Relaxed structures: MgLa2ZrO6

Biaxial strain was applied to MgLa2ZrO6 in the (0001) plane. Positive strain is tensile. The atoms and the rest of the lattice relaxed, so that the only stress is the imposed one.

MgLa2ZrO6 (R-3), unstable to distortion according to a learned potential, relaxed in PBEsol (VASP):
{"group": "R-3", "cell": {"a": 5.728, "c": 13.692}, "sites": [["La", "6c", 0, 0, 0.246], ["Mg", "3a", 0, 0, 0], ["O", "18f", 0.0021, 0.411, 0.7506], ["Zr", "3b", 0, 0, 0.5]]}

MgLa2ZrO6 (R-3), unstable to distortion according to a learned potential, relaxed in r2SCAN (VASP):
{"group": "R-3", "cell": {"a": 5.748, "c": 13.794}, "sites": [["La", "6c", 0, 0, 0.247], ["Mg", "3a", 0, 0, 0], ["O", "18f", 0.0017, 0.4127, 0.7503], ["Zr", "3b", 0, 0, 0.5]]}

MgLa2ZrO6 (R-3), unstable to distortion according to a learned potential, relaxed in GAM (VASP):
{"group": "R-3", "cell": {"a": 5.803, "c": 14.065}, "sites": [["La", "6c", 0, 0, 0.248], ["Mg", "3a", 0, 0, 0], ["O", "18f", 0.0013, 0.5927, 0.2495], ["Zr", "3b", 0, 0, 0.5]]}

MgLa2ZrO6 (R-3), unstable to distortion according to a learned potential, relaxed in r2SCAN+rVV10 (VASP):
{"group": "R-3", "cell": {"a": 5.735, "c": 13.739}, "sites": [["La", "6c", 0, 0, 0.2473], ["Mg", "3a", 0, 0, 0], ["O", "18f", 0.002, 0.4137, 0.7501], ["Zr", "3b", 0, 0, 0.5]]}

MgLa2ZrO6 (R-3), +0.5% biaxial strain in the (0001) plane, relaxed in HSE06 (VASP):
{"group": "R-3", "cell": {"a": 5.767, "c": 13.732}, "sites": [["La", "6c", 0, 0, 0.2459], ["Mg", "3a", 0, 0, 0], ["O", "18f", 0.0005, 0.4098, 0.7508], ["Zr", "3b", 0, 0, 0.5]]}

MgLa2ZrO6 (R-3), +0.5% biaxial strain in the (0001) plane, relaxed in PBEsol (VASP):
{"group": "R-3", "cell": {"a": 5.756, "c": 13.646}, "sites": [["La", "6c", 0, 0, 0.2455], ["Mg", "3a", 0, 0, 0], ["O", "18f", 0.0018, 0.4099, 0.7507], ["Zr", "3b", 0, 0, 0.5]]}

MgLa2ZrO6 (R-3), +0.5% biaxial strain in the (0001) plane, relaxed in r2SCAN (VASP):
{"group": "R-3", "cell": {"a": 5.777, "c": 13.749}, "sites": [["La", "6c", 0, 0, 0.2465], ["Mg", "3a", 0, 0, 0], ["O", "18f", 0.0013, 0.4116, 0.7504], ["Zr", "3b", 0, 0, 0.5]]}

MgLa2ZrO6 (R-3), +0.5% biaxial strain in the (0001) plane, relaxed in GAM (VASP):
{"group": "R-3", "cell": {"a": 5.832, "c": 14.023}, "sites": [["La", "6c", 0, 0, 0.2476], ["Mg", "3a", 0, 0, 0], ["O", "18f", 0.0017, 0.5938, 0.2494], ["Zr", "3b", 0, 0, 0.5]]}

MgLa2ZrO6 (R-3), +0.5% biaxial strain in the (0001) plane, relaxed in r2SCAN+rVV10 (VASP):
{"group": "R-3", "cell": {"a": 5.764, "c": 13.693}, "sites": [["La", "6c", 0, 0, 0.2468], ["Mg", "3a", 0, 0, 0], ["O", "18f", 0.0017, 0.4126, 0.7502], ["Zr", "3b", 0, 0, 0.5]]}

MgLa2ZrO6 (R-3), +1% biaxial strain in the (0001) plane, relaxed in HSE06 (VASP):
{"group": "R-3", "cell": {"a": 5.796, "c": 13.691}, "sites": [["La", "6c", 0, 0, 0.2454], ["Mg", "3a", 0, 0, 0], ["O", "18f", 0.0002, 0.4087, 0.751], ["Zr", "3b", 0, 0, 0.5]]}

MgLa2ZrO6 (R-3), +1% biaxial strain in the (0001) plane, relaxed in PBEsol (VASP):
{"group": "R-3", "cell": {"a": 5.785, "c": 13.601}, "sites": [["La", "6c", 0, 0, 0.245], ["Mg", "3a", 0, 0, 0], ["O", "18f", 0.0015, 0.4087, 0.7509], ["Zr", "3b", 0, 0, 0.5]]}

MgLa2ZrO6 (R-3), +1% biaxial strain in the (0001) plane, relaxed in r2SCAN (VASP):
{"group": "R-3", "cell": {"a": 5.806, "c": 13.706}, "sites": [["La", "6c", 0, 0, 0.246], ["Mg", "3a", 0, 0, 0], ["O", "18f", 0.001, 0.4105, 0.7505], ["Zr", "3b", 0, 0, 0.5]]}

MgLa2ZrO6 (R-3), +1% biaxial strain in the (0001) plane, relaxed in GAM (VASP):
{"group": "R-3", "cell": {"a": 5.861, "c": 13.982}, "sites": [["La", "6c", 0, 0, 0.2472], ["Mg", "3a", 0, 0, 0], ["O", "18f", 0.0021, 0.5949, 0.2493], ["Zr", "3b", 0, 0, 0.5]]}

MgLa2ZrO6 (R-3), +1% biaxial strain in the (0001) plane, relaxed in r2SCAN+rVV10 (VASP):
{"group": "R-3", "cell": {"a": 5.793, "c": 13.647}, "sites": [["La", "6c", 0, 0, 0.2462], ["Mg", "3a", 0, 0, 0], ["O", "18f", 0.0014, 0.4115, 0.7503], ["Zr", "3b", 0, 0, 0.5]]}

MgLa2ZrO6 (R-3), +1.5% biaxial strain in the (0001) plane, relaxed in HSE06 (VASP):
{"group": "R-3", "cell": {"a": 5.825, "c": 13.65}, "sites": [["La", "6c", 0, 0, 0.245], ["Mg", "3a", 0, 0, 0], ["O", "18f", 0.0002, 0.5924, 0.249], ["Zr", "3b", 0, 0, 0.5]]}

MgLa2ZrO6 (R-3), +1.5% biaxial strain in the (0001) plane, relaxed in PBEsol (VASP):
{"group": "R-3", "cell": {"a": 5.814, "c": 13.559}, "sites": [["La", "6c", 0, 0, 0.2445], ["Mg", "3a", 0, 0, 0], ["O", "18f", 0.0011, 0.4076, 0.751], ["Zr", "3b", 0, 0, 0.5]]}

MgLa2ZrO6 (R-3), +1.5% biaxial strain in the (0001) plane, relaxed in r2SCAN (VASP):
{"group": "R-3", "cell": {"a": 5.835, "c": 13.664}, "sites": [["La", "6c", 0, 0, 0.2455], ["Mg", "3a", 0, 0, 0], ["O", "18f", 0.0007, 0.4095, 0.7507], ["Zr", "3b", 0, 0, 0.5]]}

MgLa2ZrO6 (R-3), +1.5% biaxial strain in the (0001) plane, relaxed in GAM (VASP):
{"group": "R-3", "cell": {"a": 5.89, "c": 13.945}, "sites": [["La", "6c", 0, 0, 0.2468], ["Mg", "3a", 0, 0, 0], ["O", "18f", 0.0026, 0.596, 0.2492], ["Zr", "3b", 0, 0, 0.5]]}

MgLa2ZrO6 (R-3), +1.5% biaxial strain in the (0001) plane, relaxed in r2SCAN+rVV10 (VASP):
{"group": "R-3", "cell": {"a": 5.822, "c": 13.604}, "sites": [["La", "6c", 0, 0, 0.2455], ["Mg", "3a", 0, 0, 0], ["O", "18f", 0.0012, 0.4105, 0.7505], ["Zr", "3b", 0, 0, 0.5]]}

MgLa2ZrO6 (R-3), +1.5% biaxial strain in the (0001) plane, other dimensions held, relaxed in HSE06 (VASP):
{"group": "R-3", "cell": {"a": 5.825, "c": 13.776}, "sites": [["La", "6c", 0, 0, 0.2449], ["Mg", "3a", 0, 0, 0], ["O", "18f", 0.0003, 0.5925, 0.2487], ["Zr", "3b", 0, 0, 0.5]]}

MgLa2ZrO6 (R-3), +1.5% biaxial strain in the (0001) plane, other dimensions held, relaxed in PBEsol (VASP):
{"group": "R-3", "cell": {"a": 5.814, "c": 13.692}, "sites": [["La", "6c", 0, 0, 0.2444], ["Mg", "3a", 0, 0, 0], ["O", "18f", 0.001, 0.4075, 0.7513], ["Zr", "3b", 0, 0, 0.5]]}

MgLa2ZrO6 (R-3), +1.5% biaxial strain in the (0001) plane, other dimensions held, relaxed in r2SCAN (VASP):
{"group": "R-3", "cell": {"a": 5.835, "c": 13.794}, "sites": [["La", "6c", 0, 0, 0.2458], ["Mg", "3a", 0, 0, 0], ["O", "18f", 0.0003, 0.4091, 0.7508], ["Zr", "3b", 0, 0, 0.5]]}

MgLa2ZrO6 (R-3), +1.5% biaxial strain in the (0001) plane, other dimensions held, relaxed in GAM (VASP):
{"group": "R-3", "cell": {"a": 5.89, "c": 14.066}, "sites": [["La", "6c", 0, 0, 0.2471], ["Mg", "3a", 0, 0, 0], ["O", "18f", 0.003, 0.5965, 0.2491], ["Zr", "3b", 0, 0, 0.5]]}

MgLa2ZrO6 (R-3), +1.5% biaxial strain in the (0001) plane, other dimensions held, relaxed in r2SCAN+rVV10 (VASP):
{"group": "R-3", "cell": {"a": 5.822, "c": 13.738}, "sites": [["La", "6c", 0, 0, 0.246], ["Mg", "3a", 0, 0, 0], ["O", "18f", 0.0007, 0.4102, 0.7506], ["Zr", "3b", 0, 0, 0.5]]}
